Tetragonal CoNiZnF6 from first principles

The starting structure is that of LiCuCoF6 (P42nm), with Li replaced by Zn, and Cu replaced by Ni.

VASP relaxed the atoms and the lattice in PBE+U, with PBE PAW potentials (F, Co, Ni_pv, Zn), a 520 eV cutoff, Gaussian smearing of 0.05 eV, U = 3.32 eV on Co d, U = 6.2 eV on Ni d and 5×5×3 k-points along the computed cell's own vectors. r2SCAN was run once at that geometry, with no U, from the same starting spins. The spins are collinear and spin–orbit coupling is left out, so no moment has an orbital part. An atom's moment is the part within a sphere round it, so the atoms' moments needn't add up to the cell's. In a test, such moments on V to Ni lay typically 0.2 to 0.4 μB from measured ordered moments. In a test, a search of spin orders like the one below ended with antiparallel spins for three in four known antiferromagnets, and with parallel ones for seven in eight ferromagnets.

Computing times, on virtual CPUs of a shared server
Method | k-points | Work | Runs | Total CPU time
PBE+U (VASP) | 5×5×3 | 1 cell of 18 atoms, relaxed | 6 | 2.4 h
r2SCAN (VASP) | 5×5×3 | 1 cell of 18 atoms, fixed geometry | 1 | 35 min
A total includes any relaxation, mostly from another method's geometry, and further runs for band edges, spin states, other properties or references, whose cells and meshes can differ.

The PBE+U formation energy is against the pure elements, each relaxed by the same method but with no U on Co or Ni. It includes the fitted corrections of Wang et al. (2021) that the Materials Project uses: −0.462 eV for each F, −1.638 eV for each Co and −2.541 eV for each Ni. In a test on known compounds, such values lay typically 0.05 eV per atom from measured enthalpies, and over 0.18 in one case of ten. It doesn't show whether the crystal is stable against other compounds.

Property | Method and value
Net spin moment of the 18-atom cell | PBE+U gives 2.00 μB, r2SCAN gives 2.03 μB
Formation energy | PBE+U gives −2.442 eV/atom
Volume | PBE+U gives 11.92 Å³ per atom

In PBE+U the state given has antiparallel spins that don't cancel, and a gap at the computed k-points. Its spins started with sizes of 4 μB on Co and 3 μB on Ni. The crystal was first relaxed from a start with parallel spins, and two other patterns of signs were then tried at that geometry. The lower lay 9 meV per atom of Co or Ni below the first state, so it was relaxed in its turn and is the one given. The first had parallel spins, with a net moment of 10.00 μB for this cell. So small a difference leaves the true order open. The relaxation kept the symmetry of the atoms and their starting spins. Any distortions of under 0.02 Å were then averaged out.

The crystal is tetragonal (P42nm). Its 18-atom cell in fractional coordinates:
a, b, c = 4.752, 4.752, 9.503 Å; α, β, γ = 90°, 90°, 90°
F 0.194 0.806 0.1646
F 0.198 0.802 0.4997
F 0.1957 0.8043 0.8357
F 0.806 0.194 0.1646
F 0.802 0.198 0.4997
F 0.8043 0.1957 0.8357
F 0.302 0.302 0.9997
F 0.3043 0.3043 0.3357
F 0.306 0.306 0.6646
F 0.6957 0.6957 0.3357
F 0.694 0.694 0.6646
F 0.698 0.698 0.9997
Co 0.5 0.5 0.8336
Co 0 0 0.3336
Ni 0.5 0.5 0.5
Ni 0 0 0
Zn 0.5 0.5 0.1663
Zn 0 0 0.6663

Spin moments in μB, in the same order of atoms:
PBE+U: 0.00 0.00 0.00 0.00 0.00 0.00 0.00 0.00 0.00 0.00 0.00 0.00 2.79 2.79 −1.84 −1.84 0.00 0.00
r2SCAN: 0.00 0.00 0.00 0.00 0.00 0.00 0.00 0.00 0.00 0.00 0.00 0.00 2.76 2.76 −1.76 −1.76 0.00 0.00